Relaxed structures: Ni2Ge

Films of Ni2Ge with (001) faces were cut to different thicknesses. Each has the bulk's composition, and bare surfaces. The in-plane lattice was held at the bulk's, and all atoms relaxed.

The (001) surface of Ni2Ge (Pnma), 3.6 Å film, relaxed in PBE (GPAW):
6
Lattice="5.1533 0 0 0 3.8377 0 0 0 15.7665" pbc="T T F"
Ge 1.01 2.878 6.714
Ni 3.587 2.878 6.755
Ni 2.299 0.959 7.883
Ni 4.876 0.959 7.883
Ni 1.011 2.878 9.012
Ge 3.587 2.878 9.052

The (001) surface of Ni2Ge (Pnma), 7.3 Å film, relaxed in PBE (GPAW):
12
Lattice="5.1533 0 0 0 3.8377 0 0 0 19.4034" pbc="T T F"
Ni 3.379 2.878 6.723
Ge 0.926 2.878 6.782
Ni 4.803 0.959 7.635
Ni 2.195 0.959 7.979
Ge 3.555 2.878 8.985
Ni 0.844 2.878 9.237
Ni 4.309 0.959 10.166
Ge 1.599 0.959 10.419
Ni 2.958 2.878 11.424
Ni 0.35 2.878 11.768
Ge 4.227 0.959 12.621
Ni 1.774 0.959 12.68

The (001) surface of Ni2Ge (Pnma), 10.9 Å film, relaxed in PBE (GPAW):
18
Lattice="5.1533 0 0 0 3.8377 0 0 0 23.0403" pbc="T T F"
Ni 3.463 2.878 6.695
Ge 0.998 2.878 6.774
Ni 4.874 0.959 7.655
Ni 2.258 0.959 7.947
Ge 3.641 2.878 8.944
Ni 0.932 2.878 9.24
Ni 4.347 0.959 10.171
Ge 1.572 0.959 10.474
Ni 2.848 2.878 11.225
Ni 0.272 2.878 11.815
Ge 4.149 0.959 12.566
Ni 1.77 0.959 12.869
Ni 3.508 2.878 13.8
Ge 1.064 2.878 14.096
Ni 4.835 0.959 15.093
Ni 2.297 0.959 15.385
Ni 0.886 2.878 16.346
Ge 3.575 2.878 16.266

The (001) surface of Ni2Ge (Pnma), 14.5 Å film, relaxed in PBE (GPAW):
24
Lattice="5.1533 0 0 0 3.8377 0 0 0 26.6771" pbc="T T F"
Ni 3.376 2.878 6.687
Ge 0.913 2.878 6.775
Ni 4.787 0.959 7.653
Ni 2.173 0.959 7.948
Ge 3.554 2.878 8.936
Ni 0.85 2.878 9.241
Ni 4.271 0.959 10.158
Ge 1.492 0.959 10.479
Ni 2.776 2.878 11.228
Ni 0.215 2.878 11.829
Ge 4.058 0.959 12.528
Ni 1.688 0.959 12.879
Ni 3.465 2.878 13.798
Ge 1.096 2.878 14.149
Ni 4.938 0.959 14.848
Ni 2.377 0.959 15.45
Ge 3.661 2.878 16.198
Ni 0.883 2.878 16.519
Ni 4.303 0.959 17.436
Ge 1.599 0.959 17.741
Ni 2.98 2.878 18.729
Ni 0.367 2.878 19.024
Ge 4.24 0.959 19.902
Ni 1.777 0.959 19.99
